Relaxed structures: Mo2SeS3

A uniaxial stress strained a sheet of Mo2SeS3 along a shortest lattice vector. Positive strain is tensile. The atoms and the rest of the lattice relaxed, so that the only stress is the imposed one.

A sheet of Mo2SeS3, -1.6% uniaxial strain along a shortest lattice vector, relaxed in PBEsol (GPAW):
12
Lattice="3.1176 -5.508 0 3.1176 5.508 0 0 0 16.4371" pbc="T T F"
Se 3.118 -1.833 6.493
S 1.559 0.919 6.66
S 4.676 0.919 6.66
S 3.118 3.675 6.689
Mo 3.118 -5.499 8.22
Mo 3.118 0.008 8.218
Mo 1.559 2.736 8.219
Mo 4.676 2.736 8.219
S 3.118 -1.833 9.749
S 1.559 0.919 9.778
S 4.676 0.919 9.778
Se 3.118 3.675 9.946

A sheet of Mo2SeS3, -0.8% uniaxial strain along a shortest lattice vector, relaxed in PBEsol (GPAW):
12
Lattice="3.1429 -5.4984 0 3.1429 5.4984 0 0 0 16.4371" pbc="T T F"
Se 3.143 -1.83 6.496
S 1.572 0.916 6.664
S 4.714 0.916 6.664
S 3.143 3.668 6.693
Mo 3.143 -5.488 8.22
Mo 3.143 0.011 8.218
Mo 1.571 2.734 8.219
Mo 4.714 2.734 8.219
S 3.143 -1.831 9.746
S 1.571 0.916 9.775
S 4.715 0.916 9.775
Se 3.143 3.668 9.942

A sheet of Mo2SeS3, +0.8% uniaxial strain along a shortest lattice vector, relaxed in PBEsol (GPAW):
12
Lattice="3.1936 -5.4786 0 3.1936 5.4786 0 0 0 16.4371" pbc="T T F"
Se 3.194 -1.826 6.503
S 1.597 0.911 6.671
S 4.79 0.911 6.671
S 3.194 3.652 6.7
Mo 3.194 -5.463 8.221
Mo 3.194 0.015 8.218
Mo 1.597 2.728 8.219
Mo 4.79 2.728 8.219
S 3.194 -1.826 9.739
S 1.597 0.911 9.768
S 4.791 0.911 9.768
Se 3.194 3.653 9.935

A sheet of Mo2SeS3, +1.6% uniaxial strain along a shortest lattice vector, relaxed in PBEsol (GPAW):
12
Lattice="3.219 -5.4681 0 3.219 5.4681 0 0 0 16.4371" pbc="T T F"
Se 3.219 -1.824 6.507
S 1.61 0.908 6.674
S 4.828 0.908 6.674
S 3.219 3.644 6.703
Mo 3.219 -5.45 8.221
Mo 3.219 0.018 8.218
Mo 1.609 2.725 8.219
Mo 4.828 2.725 8.219
S 3.219 -1.824 9.735
S 1.609 0.908 9.764
S 4.829 0.908 9.764
Se 3.219 3.645 9.932

A sheet of Mo2SeS3, +1.6% uniaxial strain along a shortest lattice vector, other dimensions held, relaxed in PBEsol (GPAW):
12
Lattice="3.219 -5.4886 0 3.219 5.4886 0 0 0 16.4371" pbc="T T F"
Se 3.219 -1.83 6.509
S 1.61 0.912 6.676
S 4.828 0.912 6.676
S 3.219 3.659 6.705
Mo 3.219 -5.471 8.221
Mo 3.219 0.017 8.218
Mo 1.609 2.734 8.219
Mo 4.828 2.734 8.219
S 3.219 -1.83 9.733
S 1.609 0.912 9.763
S 4.829 0.912 9.763
Se 3.219 3.659 9.93
